Relaxed structures: BaSrTl2I6

One point defect at a time was put into BaSrTl2I6: I vacancy (site 1 of 2); Sr-on-Tl antisite (site 2 of 2); Ba-on-Tl antisite (site 2 of 2). The perfect cell has 30 atoms. Its lattice was held, and the atoms relaxed.

BaSrTl2I6 (R3), relaxed in HSE06:
{"group": "R3", "cell": {"a": 8.78, "c": 22.887}, "sites": [["Ba", "3a", 0, 0, 0.8012], ["I", "9b", 0.0133, 0.3821, 0.5652], ["I", "9b", 0.0203, 0.7204, 0.3962], ["Sr", "3a", 0, 0, 0.3034], ["Tl", "3a", 0, 0, 0.0023], ["Tl", "3a", 0, 0, 0.5045]]}

A neutral I vacancy (site 1 of 2) in BaSrTl2I6 (R3), 30-atom cell, spin-polarized, relaxed in HSE06:
29
Lattice="-8.7805 0 0 -4.3902 -7.6041 0 0 0 22.8873" pbc="T T T"
Tl -8.779 -0.044 0.044
I -6.928 -2.744 1.441
I -3.284 -0.259 1.415
I -2.966 -4.687 1.454
Ba -8.773 -5.088 3.142
Tl -4.384 -2.543 3.908
I -9.854 -2.586 5.35
I -10.322 -7.244 5.377
I -6.087 -5.369 5.352
Sr -13.118 -7.598 7.077
Tl -8.72 -4.984 7.706
I -7.335 -2.149 9.149
I -3.192 -5.278 9.193
I -6.837 -7.519 9.27
Ba -4.293 -2.394 10.658
Tl -4.539 -6.84 11.963
I -1.618 -2.757 12.86
I -5.562 -0.054 12.876
Sr -8.961 -5.094 14.627
Tl -4.588 -3.037 14.754
I -7.309 -7.204 16.503
I -7.631 -2.855 16.605
I -11.446 -5.257 16.679
Ba -8.834 -0.111 18.308
Tl -8.734 -5.187 19.086
I -5.488 -5.247 20.549
I -6.14 -0.346 20.518
I -1.539 -2.267 20.574
Sr -4.392 -2.589 22.19

A neutral I vacancy (site 1 of 2) in BaSrTl2I6 (R3), 30-atom cell, spin-polarized, relaxed in PBEsol:
29
Lattice="-8.6105 0 0 -4.3053 -7.4569 0 0 0 22.1789" pbc="T T T"
I -2.973 -4.644 1.425
I -6.797 -2.633 1.402
I -3.167 -0.283 1.373
Ba -8.608 -4.996 3.02
Tl -4.303 -2.487 3.768
I -5.965 -5.19 5.215
I -9.713 -2.539 5.18
I -10.077 -7.142 5.258
Sr -12.887 -7.446 6.869
Tl -8.578 -4.865 7.457
I -6.769 -7.325 9.013
I -3.067 -5.214 8.956
I -7.366 -2.098 9.038
Ba -4.267 -2.375 10.334
Tl -4.463 -6.9 11.548
I -1.567 -2.598 12.46
I -5.513 -0.068 12.508
Sr -8.653 -4.961 14.088
Tl -4.434 -2.86 14.352
I -7.272 -7.19 16.002
I -11.149 -5.069 16.131
I -7.342 -2.848 16.158
Ba -8.639 -0.084 17.649
Tl -8.577 -5.099 18.47
I -5.415 -5.168 19.88
I -1.455 -2.246 19.894
I -6.024 -0.287 19.875
Sr -4.296 -2.546 21.457
Tl -8.607 -0.058 22.165

A neutral I vacancy (site 1 of 2) in BaSrTl2I6 (R3), 30-atom cell, spin-polarized, relaxed in r2SCAN:
29
Lattice="-8.7527 0 0 -4.3763 -7.58 0 0 0 22.7525" pbc="T T T"
Tl -8.752 -0.046 0.024
I -6.924 -2.703 1.433
I -3.239 -0.256 1.407
I -2.981 -4.706 1.451
Ba -8.747 -5.071 3.127
Tl -4.374 -2.532 3.886
I -6.047 -5.324 5.329
I -9.857 -2.563 5.315
I -10.289 -7.253 5.353
Sr -13.089 -7.575 7.055
Tl -8.708 -4.969 7.648
I -7.37 -2.162 9.149
I -6.856 -7.478 9.228
I -3.146 -5.275 9.159
Ba -4.304 -2.406 10.624
Tl -4.553 -6.864 11.906
I -1.57 -2.699 12.78
I -5.585 -0.033 12.8
Sr -8.874 -5.064 14.516
Tl -4.561 -3.017 14.648
I -7.31 -7.249 16.39
I -7.529 -2.852 16.526
I -11.396 -5.204 16.556
Ba -8.794 -0.102 18.181
Tl -8.707 -5.175 18.956
I -5.497 -5.22 20.415
I -1.517 -2.295 20.436
I -6.095 -0.314 20.396
Sr -4.373 -2.581 22.058

A neutral Sr-on-Tl antisite (site 2 of 2) in BaSrTl2I6 (R3), 30-atom cell, spin-polarized, relaxed in HSE06:
30
Lattice="-8.7805 0 0 -4.3902 -7.6041 0 0 0 22.8873" pbc="T T T"
Tl 0 0 0.049
I -3.011 -4.654 1.507
I -6.915 -2.669 1.507
I -3.244 -0.281 1.507
Ba -8.78 -5.069 3.079
Tl -4.39 -2.535 3.959
I -10.299 -7.182 5.403
I -6.192 -5.328 5.403
I -9.851 -2.698 5.403
Sr 0 0 6.903
Tl -8.78 -5.069 7.815
I -3.46 -5.229 9.089
I -7.188 -1.993 9.089
I -2.522 -0.383 9.089
Sr 0 0 11.209
Ba -4.39 -2.535 11.32
I -10.286 -7.309 12.68
I -6.088 -5.254 12.68
I -9.967 -2.646 12.68
Sr -8.78 -5.069 14.598
Tl -4.39 -2.535 15.267
I -7.285 -7.134 16.616
I -11.316 -5.332 16.616
I -7.74 -2.742 16.616
Ba 0 0 18.36
Tl -8.78 -5.069 19.06
I -5.509 -5.182 20.616
I -1.538 -2.18 20.616
I -6.123 -0.242 20.616
Sr -4.39 -2.535 22.21

A neutral Sr-on-Tl antisite (site 2 of 2) in BaSrTl2I6 (R3), 30-atom cell, spin-polarized, relaxed in PBEsol:
30
Lattice="-8.6105 0 0 -4.3053 -7.4569 0 0 0 22.1789" pbc="T T T"
Tl 0 0 -0.001
I -3.032 -4.611 1.477
I -6.783 -2.526 1.477
I -3.101 -0.32 1.477
Ba -8.611 -4.971 2.91
Tl -4.305 -2.486 3.84
I -10.037 -7.073 5.225
I -6.077 -5.156 5.225
I -9.718 -2.685 5.225
Sr 0 0 6.626
Tl -8.611 -4.971 7.534
I -3.309 -5.156 8.784
I -7.116 -2.013 8.784
I -2.49 -0.288 8.784
Ba -4.305 -2.486 10.8
Sr 0 0 10.895
I -10.092 -7.268 12.431
I -5.881 -5.106 12.431
I -9.859 -2.54 12.431
Sr -8.611 -4.971 14.226
Tl -4.305 -2.486 14.544
I -7.322 -7.166 16.204
I -11.155 -4.99 16.204
I -7.354 -2.758 16.204
Ba 0 0 17.703
Tl -8.611 -4.971 18.525
I -5.436 -5.107 19.951
I -1.47 -2.154 19.951
I -6.01 -0.196 19.951
Sr -4.305 -2.486 21.488

A neutral Sr-on-Tl antisite (site 2 of 2) in BaSrTl2I6 (R3), 30-atom cell, spin-polarized, relaxed in r2SCAN:
30
Lattice="-8.7527 0 0 -4.3763 -7.58 0 0 0 22.7525" pbc="T T T"
Tl 0 0 0.022
I -3.04 -4.68 1.517
I -6.909 -2.608 1.517
I -3.18 -0.293 1.517
Ba -8.753 -5.053 3.045
Tl -4.376 -2.527 3.959
I -10.244 -7.179 5.373
I -6.166 -5.282 5.373
I -9.848 -2.699 5.373
Sr 0 0 6.839
Tl -8.753 -5.053 7.788
I -3.432 -5.194 9.009
I -7.159 -2.011 9.009
I -2.538 -0.375 9.009
Sr 0 0 11.124
Ba -4.376 -2.527 11.238
I -10.27 -7.288 12.635
I -6.059 -5.25 12.635
I -9.929 -2.622 12.635
Sr -8.753 -5.053 14.53
Tl -4.376 -2.527 15.124
I -7.286 -7.159 16.526
I -11.309 -5.271 16.526
I -7.663 -2.731 16.526
Ba 0 0 18.255
Tl -8.753 -5.053 18.945
I -5.526 -5.148 20.489
I -1.532 -2.211 20.489
I -6.072 -0.221 20.489
Sr -4.376 -2.527 22.095

A neutral Ba-on-Tl antisite (site 2 of 2) in BaSrTl2I6 (R3), 30-atom cell, spin-polarized, relaxed in HSE06:
30
Lattice="-8.7805 0 0 -4.3902 -7.6041 0 0 0 22.8873" pbc="T T T"
I -2.96 -4.673 1.483
I -6.957 -2.705 1.483
I -3.254 -0.227 1.483
Ba -8.78 -5.069 3.232
Tl -4.39 -2.535 3.934
I -10.344 -7.261 5.461
I -6.101 -5.327 5.461
I -9.897 -2.62 5.461
Sr 0 0 7.169
Tl -8.78 -5.069 7.861
I -6.848 -7.601 9.382
I -11.939 -5.477 9.382
I -7.554 -2.131 9.382
Ba -4.39 -2.535 10.5
I -9.714 -7.596 12.757
I -6.126 -4.614 12.757
I -10.502 -2.998 12.757
Ba 0 0 13.075
Sr -8.78 -5.069 14.93
Tl -4.39 -2.535 15.036
I -6.768 -7.465 15.839
I -11.861 -5.615 15.839
I -7.712 -2.128 15.839
Ba 0 0 18.344
Tl -8.78 -5.069 19.194
I -5.327 -5.094 20.43
I -1.705 -2.066 20.43
I -6.138 -0.443 20.43
Sr -4.39 -2.535 22.27
Tl 0 0 22.845

A neutral Ba-on-Tl antisite (site 2 of 2) in BaSrTl2I6 (R3), 30-atom cell, spin-polarized, relaxed in PBEsol:
30
Lattice="-8.6105 0 0 -4.3053 -7.4569 0 0 0 22.1789" pbc="T T T"
I -2.985 -4.653 1.527
I -6.842 -2.545 1.527
I -3.088 -0.259 1.527
Ba -8.611 -4.971 3.129
Tl -4.305 -2.486 3.854
I -10.059 -7.155 5.384
I -5.995 -5.133 5.384
I -9.778 -2.625 5.384
Sr 0 0 6.944
Tl -8.611 -4.971 7.688
I -6.657 -7.349 9.203
I -11.647 -5.475 9.203
I -7.528 -2.09 9.203
Ba -4.305 -2.486 10.069
I -9.475 -7.449 12.257
I -6.032 -4.481 12.257
I -10.324 -2.984 12.257
Ba 0 0 12.338
Sr -8.611 -4.971 14.383
Tl -4.305 -2.486 14.472
I -6.614 -7.332 15.206
I -11.653 -5.52 15.206
I -7.565 -2.062 15.206
Ba 0 0 17.69
Tl -8.611 -4.971 18.951
I -5.25 -5.014 19.832
I -1.643 -2.039 19.832
I -6.023 -0.404 19.832
Sr -4.305 -2.486 21.623
Tl 0 0 22.113

A neutral Ba-on-Tl antisite (site 2 of 2) in BaSrTl2I6 (R3), 30-atom cell, spin-polarized, relaxed in r2SCAN:
30
Lattice="-8.7527 0 0 -4.3763 -7.58 0 0 0 22.7525" pbc="T T T"
I -2.971 -4.696 1.505
I -6.958 -2.659 1.505
I -3.2 -0.224 1.505
Ba -8.753 -5.053 3.232
Tl -4.376 -2.527 3.914
I -10.274 -7.281 5.482
I -6.063 -5.257 5.482
I -9.921 -2.622 5.482
Sr 0 0 7.129
Tl -8.753 -5.053 7.854
I -6.802 -7.521 9.381
I -11.865 -5.509 9.381
I -7.591 -2.13 9.381
Ba -4.376 -2.527 10.404
I -9.649 -7.553 12.629
I -6.139 -4.58 12.629
I -10.469 -3.027 12.629
Ba 0 0 12.792
Sr -8.753 -5.053 14.838
Tl -4.376 -2.527 14.908
I -6.747 -7.454 15.695
I -11.834 -5.59 15.695
I -7.676 -2.116 15.695
Ba 0 0 18.194
Tl -8.753 -5.053 19.254
I -5.297 -5.069 20.311
I -1.714 -2.052 20.311
I -6.118 -0.458 20.311
Sr -4.376 -2.527 22.162
Tl 0 0 22.676
